Relaxed structures: Zr3CN2

Films of Zr3CN2 with (001) faces were cut to different thicknesses. Each has the bulk's composition, and bare surfaces. Indices refer to the conventional cell of the ordered crystal (Immm). On the cubic axes of the simpler crystal in which C and N aren't told apart, (001) is of the type {110}. The in-plane lattice was held at the bulk's, and all atoms relaxed.

The (001) surface of Zr3CN2 (Immm), 4.9 Å film, relaxed in PBEsol (Quantum ESPRESSO):
6
Lattice="4.5867 0 0 0 3.2485 0 0 0 16.2296" pbc="T T F"
N 0 0 6.566
Zr 2.293 0 6.608
Zr 0 1.624 8.115
C 2.293 1.624 8.115
Zr 2.293 0 9.621
N 0 0 9.664

The (001) surface of Zr3CN2 (Immm), 9.8 Å film, relaxed in PBEsol (Quantum ESPRESSO):
12
Lattice="4.5867 0 0 0 3.2485 0 0 0 21.1074" pbc="T T F"
N 0 0 6.611
Zr 2.293 0 6.597
Zr 0 1.624 8.05
C 2.293 1.624 8.068
N 0 0 9.746
Zr 2.293 0 9.73
Zr 0 1.624 11.377
N 2.293 1.624 11.361
C 0 0 13.04
Zr 2.293 0 13.057
Zr 0 1.624 14.51
N 2.293 1.624 14.496

The (001) surface of Zr3CN2 (Immm), 14.6 Å film, relaxed in PBEsol (Quantum ESPRESSO):
18
Lattice="4.5867 0 0 0 3.2485 0 0 0 25.9852" pbc="T T F"
N 0 0 6.612
Zr 2.293 0 6.611
Zr 0 1.624 8.045
C 2.293 1.624 8.069
N 0 0 9.75
Zr 2.293 0 9.733
Zr 0 1.624 11.375
N 2.293 1.624 11.384
C 0 0 12.993
Zr 2.293 0 12.993
Zr 0 1.624 14.61
N 2.293 1.624 14.601
N 0 0 16.235
Zr 2.293 0 16.252
Zr 0 1.624 17.941
C 2.293 1.624 17.916
N 0 0 19.373
Zr 2.293 0 19.374

The (001) surface of Zr3CN2 (Immm), 19.5 Å film, relaxed in PBEsol (Quantum ESPRESSO):
24
Lattice="4.5867 0 0 0 3.2485 0 0 0 30.863" pbc="T T F"
N 0 0 6.614
Zr 2.293 0 6.617
Zr 0 1.624 8.048
C 2.293 1.624 8.072
Zr 2.293 0 9.736
N 0 0 9.756
Zr 0 1.624 11.38
N 2.293 1.624 11.386
C 0 0 12.992
Zr 2.293 0 12.992
Zr 0 1.624 14.608
N 2.293 1.624 14.603
N 0 0 16.26
Zr 2.293 0 16.255
Zr 0 1.624 17.871
C 2.293 1.624 17.871
N 0 0 19.477
Zr 2.293 0 19.483
Zr 0 1.624 21.127
N 2.293 1.624 21.107
C 0 0 22.791
Zr 2.293 0 22.815
Zr 0 1.624 24.246
N 2.293 1.624 24.249
